Relaxed structures: Ge5S2Se3

In Ge5S2Se3, every Ge atom was replaced by Sn or Pb. Each began in the structure of Ge5S2Se3, and the atoms and the lattice relaxed within its symmetry.

Sn5S2Se3 (C2/m), relaxed in r2SCAN (VASP):
{"group": "C2/m", "cell": {"a": 13.916, "b": 4.201, "c": 10.262, "beta": 119.44}, "sites": [["S", "4i", 0.0982, 0, 0.9033], ["Se", "2d", 0, 0.5, 0.5], ["Se", "4i", 0.2045, 0.5, 0.2993], ["Sn", "2b", 0, 0.5, 0], ["Sn", "4i", 0.0968, 0, 0.3936], ["Sn", "4i", 0.1998, 0.5, 0.8098]]}

Pb5S2Se3 (C2/m), relaxed in r2SCAN (VASP):
{"group": "C2/m", "cell": {"a": 14.293, "b": 4.312, "c": 10.555, "beta": 119.49}, "sites": [["Pb", "2b", 0, 0.5, 0], ["Pb", "4i", 0.0973, 0, 0.3939], ["Pb", "4i", 0.199, 0.5, 0.8089], ["S", "4i", 0.0985, 0, 0.9029], ["Se", "2d", 0, 0.5, 0.5], ["Se", "4i", 0.2041, 0.5, 0.2993]]}

Sn5S2Se3 (C2/m), held on the lattice of Ge5S2Se3, relaxed in r2SCAN (VASP):
{"group": "C2/m", "cell": {"a": 12.969, "b": 3.912, "c": 9.559, "beta": 119.49}, "sites": [["S", "4i", 0.0963, 0, 0.9042], ["Se", "2d", 0, 0.5, 0.5], ["Se", "4i", 0.2072, 0.5, 0.2987], ["Sn", "2b", 0, 0.5, 0], ["Sn", "4i", 0.0979, 0, 0.3918], ["Sn", "4i", 0.1966, 0.5, 0.8114]]}

Sn5S2Se3 (C2/m), held on the lattice of Ge5S2Se3, relaxed in PBEsol (VASP):
{"group": "C2/m", "cell": {"a": 12.84, "b": 3.873, "c": 9.469, "beta": 119.47}, "sites": [["S", "4i", 0.096, 0, 0.9051], ["Se", "2d", 0, 0.5, 0.5], ["Se", "4i", 0.2081, 0.5, 0.2984], ["Sn", "2b", 0, 0.5, 0], ["Sn", "4i", 0.0979, 0, 0.3909], ["Sn", "4i", 0.1958, 0.5, 0.8122]]}
